Relaxed structures: MoRuSi

In MoRuSi, every Mo atom was replaced by V or W. Each began in the structure of MoRuSi, and the atoms and the lattice relaxed within its symmetry.

VRuSi (P-62m), held on the lattice of MoRuSi, spin-polarized, relaxed in PBE (VASP):
{"group": "P-62m", "cell": {"a": 6.194, "c": 3.847}, "sites": [["Ru", "3f", 0, 0.2522, 0], ["Si", "1b", 0, 0, 0.5], ["Si", "2c", "1/3", "2/3", 0], ["V", "3g", 0, 0.5675, 0.5]]}
